Relaxed structures: FeB

Biaxial strain was applied to FeB in the (001) plane. Positive strain is tensile. The atoms and the rest of the lattice relaxed, so that the only stress is the imposed one.

FeB (Pnma), -0.5% biaxial strain in the (001) plane, spin-polarized, relaxed in PBEsol (VASP):
{"group": "Pnma", "cell": {"a": 5.288, "b": 2.926, "c": 3.974}, "sites": [["B", "4c", 0.0351, 0.25, 0.8792], ["Fe", "4c", 0.1775, 0.25, 0.3781]]}

FeB (Pnma), -1% biaxial strain in the (001) plane, spin-polarized, relaxed in PBEsol (VASP):
{"group": "Pnma", "cell": {"a": 5.262, "b": 2.911, "c": 3.991}, "sites": [["B", "4c", 0.0352, 0.25, 0.8792], ["Fe", "4c", 0.1771, 0.25, 0.3776]]}

FeB (Pnma), -1.5% biaxial strain in the (001) plane, spin-polarized, relaxed in PBEsol (VASP):
{"group": "Pnma", "cell": {"a": 5.235, "b": 2.897, "c": 4.009}, "sites": [["B", "4c", 0.0353, 0.25, 0.8793], ["Fe", "4c", 0.1768, 0.25, 0.377]]}

FeB (Pnma), -1.5% biaxial strain in the (001) plane, other dimensions held, spin-polarized, relaxed in PBEsol (VASP):
{"group": "Pnma", "cell": {"a": 5.235, "b": 2.897, "c": 3.958}, "sites": [["B", "4c", 0.0353, 0.25, 0.8786], ["Fe", "4c", 0.1771, 0.25, 0.3778]]}
